Relaxed structures: Ge2SiC

Biaxial strain was applied to Ge2SiC in the (001) plane. Positive strain is tensile. The atoms and the rest of the lattice relaxed, so that the only stress is the imposed one.

Ge2SiC (P-4m2), relaxed in PBEsol (GPAW):
{"group": "P-4m2", "cell": {"a": 3.565, "c": 5.162}, "sites": [["C", "1c", 0.5, 0.5, 0.5], ["Ge", "2g", 0, 0.5, 0.7095], ["Si", "1a", 0, 0, 0]]}

Ge2SiC (P-4m2), relaxed in PBE (VASP):
{"group": "P-4m2", "cell": {"a": 3.613, "c": 5.214}, "sites": [["C", "1c", 0.5, 0.5, 0.5], ["Ge", "2g", 0, 0.5, 0.7115], ["Si", "1a", 0, 0, 0]]}

Ge2SiC (P-4m2), relaxed in revPBE+D3(BJ) (CP2K):
{"group": "P-4m2", "cell": {"a": 3.553, "c": 5.127}, "sites": [["C", "1c", 0.5, 0.5, 0.5], ["Ge", "2g", 0, 0.5, 0.7125], ["Si", "1a", 0, 0, 0]]}

Ge2SiC (P-4m2), -2% biaxial strain in the (001) plane, relaxed in PBEsol (GPAW):
{"group": "P-4m2", "cell": {"a": 3.493, "c": 5.236}, "sites": [["C", "1c", 0.5, 0.5, 0.5], ["Ge", "2g", 0, 0.5, 0.709], ["Si", "1a", 0, 0, 0]]}

Ge2SiC (P-4m2), -2% biaxial strain in the (001) plane, relaxed in PBE (VASP):
{"group": "P-4m2", "cell": {"a": 3.541, "c": 5.282}, "sites": [["C", "1c", 0.5, 0.5, 0.5], ["Ge", "2g", 0, 0.5, 0.7108], ["Si", "1a", 0, 0, 0]]}

Ge2SiC (P-4m2), -2% biaxial strain in the (001) plane, relaxed in revPBE+D3(BJ) (CP2K):
{"group": "P-4m2", "cell": {"a": 3.482, "c": 5.194}, "sites": [["C", "1c", 0.5, 0.5, 0.5], ["Ge", "2g", 0, 0.5, 0.7117], ["Si", "1a", 0, 0, 0]]}

Ge2SiC (P-4m2), -1% biaxial strain in the (001) plane, relaxed in PBEsol (GPAW):
{"group": "P-4m2", "cell": {"a": 3.529, "c": 5.199}, "sites": [["C", "1c", 0.5, 0.5, 0.5], ["Ge", "2g", 0, 0.5, 0.7092], ["Si", "1a", 0, 0, 0]]}

Ge2SiC (P-4m2), -1% biaxial strain in the (001) plane, relaxed in PBE (VASP):
{"group": "P-4m2", "cell": {"a": 3.577, "c": 5.248}, "sites": [["C", "1c", 0.5, 0.5, 0.5], ["Ge", "2g", 0, 0.5, 0.7112], ["Si", "1a", 0, 0, 0]]}

Ge2SiC (P-4m2), -1% biaxial strain in the (001) plane, relaxed in revPBE+D3(BJ) (CP2K):
{"group": "P-4m2", "cell": {"a": 3.518, "c": 5.16}, "sites": [["C", "1c", 0.5, 0.5, 0.5], ["Ge", "2g", 0, 0.5, 0.7121], ["Si", "1a", 0, 0, 0]]}

Ge2SiC (P-4m2), +1% biaxial strain in the (001) plane, relaxed in PBEsol (GPAW):
{"group": "P-4m2", "cell": {"a": 3.6, "c": 5.126}, "sites": [["C", "1c", 0.5, 0.5, 0.5], ["Ge", "2g", 0, 0.5, 0.7098], ["Si", "1a", 0, 0, 0]]}

Ge2SiC (P-4m2), +1% biaxial strain in the (001) plane, relaxed in PBE (VASP):
{"group": "P-4m2", "cell": {"a": 3.649, "c": 5.179}, "sites": [["C", "1c", 0.5, 0.5, 0.5], ["Ge", "2g", 0, 0.5, 0.7118], ["Si", "1a", 0, 0, 0]]}

Ge2SiC (P-4m2), +1% biaxial strain in the (001) plane, relaxed in revPBE+D3(BJ) (CP2K):
{"group": "P-4m2", "cell": {"a": 3.589, "c": 5.095}, "sites": [["C", "1c", 0.5, 0.5, 0.5], ["Ge", "2g", 0, 0.5, 0.7129], ["Si", "1a", 0, 0, 0]]}

Ge2SiC (P-4m2), +2% biaxial strain in the (001) plane, relaxed in PBEsol (GPAW):
{"group": "P-4m2", "cell": {"a": 3.636, "c": 5.088}, "sites": [["C", "1c", 0.5, 0.5, 0.5], ["Ge", "2g", 0, 0.5, 0.7101], ["Si", "1a", 0, 0, 0]]}

Ge2SiC (P-4m2), +2% biaxial strain in the (001) plane, relaxed in PBE (VASP):
{"group": "P-4m2", "cell": {"a": 3.685, "c": 5.144}, "sites": [["C", "1c", 0.5, 0.5, 0.5], ["Ge", "2g", 0, 0.5, 0.7121], ["Si", "1a", 0, 0, 0]]}

Ge2SiC (P-4m2), +2% biaxial strain in the (001) plane, relaxed in revPBE+D3(BJ) (CP2K):
{"group": "P-4m2", "cell": {"a": 3.624, "c": 5.063}, "sites": [["C", "1c", 0.5, 0.5, 0.5], ["Ge", "2g", 0, 0.5, 0.7133], ["Si", "1a", 0, 0, 0]]}

Ge2SiC (P-4m2), +2% biaxial strain in the (001) plane, other dimensions held, relaxed in PBEsol (GPAW):
{"group": "P-4m2", "cell": {"a": 3.636, "c": 5.164}, "sites": [["C", "1c", 0.5, 0.5, 0.5], ["Ge", "2g", 0, 0.5, 0.7105], ["Si", "1a", 0, 0, 0]]}

Ge2SiC (P-4m2), +2% biaxial strain in the (001) plane, other dimensions held, relaxed in PBE (VASP):
{"group": "P-4m2", "cell": {"a": 3.685, "c": 5.214}, "sites": [["C", "1c", 0.5, 0.5, 0.5], ["Ge", "2g", 0, 0.5, 0.7124], ["Si", "1a", 0, 0, 0]]}

Ge2SiC (P-4m2), +2% biaxial strain in the (001) plane, other dimensions held, relaxed in revPBE+D3(BJ) (CP2K):
{"group": "P-4m2", "cell": {"a": 3.624, "c": 5.128}, "sites": [["C", "1c", 0.5, 0.5, 0.5], ["Ge", "2g", 0, 0.5, 0.7138], ["Si", "1a", 0, 0, 0]]}
